Relaxed structures: Au4InSb3

In Au4InSb3, a fraction x of the In atoms was replaced by Cd. Every composition used one cell of 16 atoms with 2 of these sites, and the atoms and the lattice relaxed.

Au4InSb3 (Cmmm), relaxed in r2SCAN (VASP) (doubtful: the k-mesh, or the interpolation on it, may be too coarse):
{"group": "Cmmm", "cell": {"a": 7.887, "b": 11.419, "c": 4.09}, "sites": [["Au", "4g", 0.2499, 0, 0], ["Au", "4j", 0, 0.2488, 0.5], ["In", "2c", 0, 0.5, 0.5], ["Sb", "2d", 0, 0, 0.5], ["Sb", "4e", 0.25, 0.25, 0]]}

Au4InSb3 (Cmmm), relaxed in PBEsol (VASP) (doubtful: the k-mesh, or the interpolation on it, may be too coarse):
{"group": "Cmmm", "cell": {"a": 7.736, "b": 11.324, "c": 4.098}, "sites": [["Au", "4g", 0.2495, 0.5, 0], ["Au", "4j", 0, 0.2494, 0.5], ["In", "2c", 0, 0.5, 0.5], ["Sb", "2d", 0, 0, 0.5], ["Sb", "4e", 0.25, 0.25, 0]]}

Au8CdInSb6 (Immm), relaxed in PBEsol (VASP) (doubtful: the k-mesh, or the interpolation on it, may be too coarse):
{"group": "Immm", "cell": {"a": 7.721, "b": 8.198, "c": 11.292}, "sites": [["Au", "4i", 0, 0, 0.2491], ["Au", "4j", 0, 0.5, 0.2499], ["Au", "8n", 0.2485, 0.2505, 0.5], ["Cd", "2b", 0, 0.5, 0.5], ["In", "2c", 0, 0, 0.5], ["Sb", "2a", 0, 0, 0], ["Sb", "2d", 0, 0.5, 0], ["Sb", "8k", 0.25, 0.25, 0.25]]}

Au4CdSb3 (Cmmm), relaxed in r2SCAN (VASP) (doubtful: the k-mesh, or the interpolation on it, may be too coarse):
{"group": "Cmmm", "cell": {"a": 7.923, "b": 11.367, "c": 4.062}, "sites": [["Au", "4g", 0.2497, 0.5, 0], ["Au", "4j", 0, 0.2491, 0.5], ["Cd", "2c", 0, 0.5, 0.5], ["Sb", "2d", 0, 0, 0.5], ["Sb", "4e", 0.25, 0.25, 0]]}

Au4CdSb3 (Cmmm), relaxed in PBEsol (VASP) (doubtful: the k-mesh, or the interpolation on it, may be too coarse):
{"group": "Cmmm", "cell": {"a": 7.743, "b": 11.269, "c": 4.081}, "sites": [["Au", "4g", 0.2483, 0.5, 0], ["Au", "4j", 0, 0.25, 0.5], ["Cd", "2c", 0, 0.5, 0.5], ["Sb", "2d", 0, 0, 0.5], ["Sb", "4e", 0.25, 0.25, 0]]}
